Trigonal Al3Se4 from first principles

Al3Se4 was derived from In3Se4 (R-3m) by replacing In by Al.

How was it computed?
VASP relaxed the cell in r2SCAN+D3(BJ), with PBE PAW potentials (Al, Se), a 450 eV cutoff, Gaussian smearing of 0.1 eV.

Computing times, on virtual CPUs of a shared Intel Xeon server
Method | k-points | One run
r2SCAN+D3(BJ) (VASP) | 11×11×11 | 3.3 min on 2 CPUs
r2SCAN-L (VASP) | 11×11×11 | 1.8 min on 2 CPUs
r2SCAN (VASP) | 11×11×11 | 3.8 min on 2 CPUs
One run is the wall time to compute the 7-atom cell from scratch, at fixed geometry with those k-points, plus any analysis of its bands, orbitals and charges, which differs between methods.

The density of states is a broadened average over interpolated bands, and can be 20% or more from the value at the Fermi level itself.

What does the calculation predict?
Property | r2SCAN+D3(BJ)
Formation energy (eV/atom) | −0.827
Volume per atom (Å³) | 20.92
Density of states at E_F (states/eV per atom) | 0.17

It has no band gap in r2SCAN+D3(BJ), and the states at the Fermi level are mainly Al s and Se p.

Where are the atoms?
Trigonal, R-3m (No. 166, hexagonal axes), with a = 3.704 Å, c = 36.975 Å
Se 6c (0, 0, 0.1222), 6c (0, 0, 0.2933)
Al 3a (0, 0, 0), 6c (0, 0, 0.4238)